Relaxed structures: Mg3HfCo8

One point defect at a time was put into Mg3HfCo8: Mg vacancy (next to 12 Co and 4 Mg); Mg-on-Co antisite (site 3 of 4); Hf-on-Co antisite (site 4 of 4). The perfect cell has 36 atoms. Its lattice was held, and the atoms relaxed.

Mg3HfCo8 (P3m1), spin-polarized, relaxed in r2SCAN:
{"group": "P3m1", "cell": {"a": 4.827, "c": 7.893}, "sites": [["Co", "1b", "1/3", "2/3", 0.0712], ["Co", "1b", "1/3", "2/3", 0.569], ["Co", "3d", 0.1634, 0.3269, 0.3205], ["Co", "3d", 0.5024, 0.0049, 0.8219], ["Hf", "1c", "2/3", "1/3", 0.1371], ["Mg", "1a", 0, 0, 0.0009], ["Mg", "1a", 0, 0, 0.6309], ["Mg", "1c", "2/3", "1/3", 0.516]]}

A neutral Mg vacancy (next to 12 Co and 4 Mg) in Mg3HfCo8 (P3m1), 36-atom cell, spin-polarized, relaxed in r2SCAN:
{"group": "P31m", "cell": {"a": 8.361, "c": 7.893}, "sites": [["Co", "3c", 0, 0.1625, 0.68], ["Co", "3c", 0, 0.3339, 0.9287], ["Co", "3c", 0, 0.3387, 0.4307], ["Co", "3c", 0, 0.5128, 0.1787], ["Co", "6d", 0.1659, 0.3388, 0.1768], ["Co", "6d", 0.1685, 0.504, 0.6794], ["Hf", "3c", 0, 0.6709, 0.8614], ["Mg", "1a", 0, 0, 0.0285], ["Mg", "2b", "1/3", "2/3", 0.3714], ["Mg", "2b", "1/3", "2/3", 0.9969], ["Mg", "3c", 0, 0.6875, 0.4782]]}

A neutral Mg vacancy (next to 12 Co and 4 Mg) in Mg3HfCo8 (P3m1), 36-atom cell, spin-polarized, relaxed in PBEsol:
{"group": "P31m", "cell": {"a": 8.234, "c": 7.788}, "sites": [["Co", "3c", 0, 0.1622, 0.6836], ["Co", "3c", 0, 0.3345, 0.9295], ["Co", "3c", 0, 0.34, 0.431], ["Co", "3c", 0, 0.5075, 0.1786], ["Co", "6d", 0.1672, 0.8309, 0.1771], ["Co", "6d", 0.1698, 0.5043, 0.6787], ["Hf", "3c", 0, 0.6689, 0.8587], ["Mg", "1a", 0, 0, 0.0253], ["Mg", "2b", "1/3", "2/3", 0.3693], ["Mg", "2b", "1/3", "2/3", 0.9989], ["Mg", "3c", 0, 0.6898, 0.4784]]}

A neutral Mg-on-Co antisite (site 3 of 4) in Mg3HfCo8 (P3m1), 36-atom cell, spin-polarized, relaxed in r2SCAN:
36
Lattice="0 0 -7.8933 0 -8.3612 0 -7.2411 -4.1806 0" pbc="T T T"
Co -6.029 -10.398 -6.485
Co -7.231 -8.391 -6.493
Co -2.369 -8.394 -6.482
Co -1.156 -6.293 -6.482
Co -6.127 -6.216 -6.498
Co -4.921 -4.128 -6.498
Co -3.589 -2.084 -6.493
Co -1.25 -2.121 -6.485
Mg -3.648 -6.255 -6.45
Mg -7.236 -4.184 -4.966
Mg -4.839 -8.405 -4.949
Mg -2.382 -4.149 -4.949
Co -7.229 -6.964 -4.484
Co -4.825 -2.799 -4.484
Co -2.336 -7.013 -4.434
Mg -2.411 -9.752 -4.068
Mg -0.001 -5.578 -4.068
Mg -4.862 -5.554 -4.041
Co -6.038 -11.844 -2.525
Co -4.83 -9.703 -2.528
Co -6.025 -7.692 -2.543
Co -3.625 -7.675 -2.535
Co -1.131 -7.708 -2.514
Co -2.407 -5.565 -2.535
Co -3.592 -3.478 -2.543
Co -1.253 -3.507 -2.528
Co -0.003 -1.391 -2.525
Hf -2.426 -9.749 -1.081
Hf -4.867 -5.551 -1.141
Hf -0.011 -5.567 -1.081
Co -7.239 -6.966 -0.572
Co -2.364 -6.996 -0.608
Co -4.827 -2.79 -0.572
Mg -4.842 -8.378 -0.044
Mg -0.007 -8.357 -0.018
Mg -2.407 -4.16 -0.044

A neutral Mg-on-Co antisite (site 3 of 4) in Mg3HfCo8 (P3m1), 36-atom cell, spin-polarized, relaxed in PBEsol:
36
Lattice="0 0 -7.7877 0 -8.2338 0 -7.1307 -4.1169 0" pbc="T T T"
Co -5.971 -10.254 -6.409
Co -3.559 -10.281 -6.403
Co -2.34 -8.297 -6.395
Mg -3.584 -6.165 -6.36
Co -1.115 -6.175 -6.395
Co -6.013 -6.104 -6.413
Co -4.851 -4.091 -6.413
Co -0.007 -4.128 -6.403
Co -1.236 -2.052 -6.409
Mg -4.776 -8.293 -4.892
Mg -7.125 -4.12 -4.918
Mg -2.337 -4.068 -4.892
Co -7.107 -6.865 -4.431
Co -2.286 -6.914 -4.393
Co -4.739 -2.763 -4.431
Mg -7.129 -9.61 -4.009
Mg -4.787 -5.47 -3.981
Mg -2.373 -1.372 -4.009
Co -5.967 -11.672 -2.491
Co -4.758 -9.574 -2.487
Co -5.92 -7.566 -2.498
Co -3.585 -7.561 -2.489
Co -1.149 -7.57 -2.485
Co -2.375 -5.465 -2.489
Co -3.539 -3.441 -2.498
Co -1.218 -3.443 -2.487
Co -0.006 -1.347 -2.491
Hf -2.383 -9.605 -1.099
Hf -4.791 -5.468 -1.136
Hf -0.004 -5.484 -1.099
Co -7.123 -6.865 -0.55
Co -2.303 -6.904 -0.565
Co -4.747 -2.749 -0.55
Mg -4.777 -8.261 -0.033
Mg -0.007 -8.23 -0.014
Mg -2.365 -4.083 -0.033

A neutral Hf-on-Co antisite (site 4 of 4) in Mg3HfCo8 (P3m1), 36-atom cell, spin-polarized, relaxed in r2SCAN:
36
Lattice="0 0 -7.8933 0 -8.3612 0 -7.2411 -4.1806 0" pbc="T T T"
Mg -4.821 -8.404 -7.887
Mg -7.201 -4.164 -7.887
Mg -2.391 -4.194 -7.886
Co -6.139 -10.391 -6.504
Co -7.223 -8.352 -6.494
Co -2.401 -8.42 -6.478
Co -5.977 -6.252 -6.478
Co -3.624 -6.311 -6.481
Co -1.206 -6.291 -6.494
Co -4.828 -4.19 -6.471
Co -3.612 -2.085 -6.471
Co -1.174 -2.067 -6.481
Mg -2.359 -4.212 -5.092
Mg -7.232 -12.527 -4.98
Mg -4.836 -8.377 -4.98
Co -4.924 -11.093 -4.599
Co -2.425 -6.957 -4.493
Co -0.014 -2.783 -4.493
Mg -2.377 -9.675 -4.098
Mg -4.878 -5.645 -4.098
Mg -0.029 -5.557 -4.064
Hf -3.613 -3.488 -2.589
Co -6.131 -11.844 -2.525
Co -4.877 -9.672 -2.525
Co -3.664 -7.693 -2.525
Co -1.208 -7.692 -2.529
Co -6.011 -7.65 -2.529
Co -2.372 -5.64 -2.537
Co -7.238 -5.522 -2.525
Co -1.129 -3.488 -2.537
Hf -7.229 -9.762 -1.078
Hf -2.347 -9.682 -1.013
Hf -4.857 -5.668 -1.013
Co -7.24 -6.981 -0.553
Co -2.402 -6.962 -0.553
Co -4.83 -11.147 -0.484

A neutral Hf-on-Co antisite (site 4 of 4) in Mg3HfCo8 (P3m1), 36-atom cell, spin-polarized, relaxed in PBEsol (doubtful: the result may have an error that comes from the set-up or the analysis):
36
Lattice="0 0 -7.7877 0 -8.2338 0 -7.1307 -4.1169 0" pbc="T T T"
Mg -4.752 -8.271 -7.763
Mg -7.098 -4.1 -7.763
Mg -2.361 -4.126 -7.772
Co -5.991 -10.264 -6.421
Co -7.122 -8.255 -6.407
Co -2.359 -8.259 -6.396
Co -5.911 -6.178 -6.396
Co -3.585 -6.178 -6.394
Co -1.166 -6.172 -6.407
Co -4.745 -4.146 -6.388
Co -3.536 -2.052 -6.388
Co -1.196 -2.04 -6.394
Mg -2.319 -4.15 -5.036
Mg -4.75 -8.252 -4.931
Mg -7.113 -4.111 -4.931
Co -4.84 -10.929 -4.501
Co -2.376 -6.858 -4.434
Co -0.002 -2.747 -4.434
Mg -2.318 -9.513 -4.04
Mg -4.805 -5.586 -4.04
Mg -0.022 -5.476 -4.013
Hf -3.555 -3.436 -2.567
Co -6.033 -11.674 -2.484
Co -4.791 -9.522 -2.484
Co -5.926 -7.552 -2.494
Co -3.599 -7.56 -2.476
Co -1.177 -7.559 -2.494
Co -2.363 -5.517 -2.497
Co -1.158 -3.429 -2.497
Co -0.006 -1.337 -2.476
Hf -0.004 -5.487 -1.085
Hf -2.317 -9.509 -1.021
Hf -4.808 -5.589 -1.021
Co -7.129 -6.862 -0.535
Co -2.375 -6.862 -0.535
Co -4.743 -2.751 -0.499
